Sr2BiO3 (Immm)

Sr2BiO3 was built from Ba2BiO3 (Immm) by replacing Ba by Sr.

We optimised the atoms and lattice with plane-wave r2SCAN, keeping the symmetry. For comparison we relaxed it with the hybrid HSE06 and the machine-learned potential SevenNet-0.

Computing times, on virtual CPUs of a shared Intel Xeon server
Method | k-points | One run
r2SCAN | 10×10×10 | 3.3 min on 1 CPU
r2SCAN+rVV10 | 10×10×10 | 3.7 min on 1 CPU
HSE06 | 8×8×8 | 3.4 min on 6 CPUs
SevenNet-0 | n/a | under 1 s on 1 CPU
One run is the wall time to compute the 6-atom cell from scratch, at fixed geometry with those k-points, plus any analysis of its bands, orbitals and charges, which differs between methods.

A machine-learned potential finds that this structure, once disturbed, distorts and gains at least 71 meV per atom. HSE06 tends to make a metal's bands too wide and its moments too large, so a GGA is often nearer to measurement. The density of states is a broadened average over interpolated bands, and can be 20% or more from the value at the Fermi level itself.

The crystal is orthorhombic (Immm). Its primitive cell in POSCAR format:
Sr2BiO3
1.0
-3.5196 0 0
0 4.4587 0
1.7598 -2.2293 -6.8251
O Sr Bi
3 2 1
Direct
0 0.5 0
0.8279 0.8279 0.6558
0.1721 0.1721 0.3442
0.6543 0.6543 0.3086
0.3457 0.3457 0.6914
0 0 0

Property | r2SCAN | HSE06 | SevenNet-0
Formation energy (eV/atom) | −2.192 | −1.976 | −2.019
Volume per atom (Å³) | 17.85 | 17.84 | 18.37
Density of states at E_F (states/eV per atom) | 0.06 | 0.04 | n/a
Highest phonon at Γ (cm⁻¹) | 498 | n/a | 480

It has no band gap in r2SCAN, and the states at the Fermi level are mainly Bi p and O p. It has none in HSE06 either.

At 0 K, r2SCAN finds it unstable, with imaginary vibration at the zone centre (down to 100i cm⁻¹).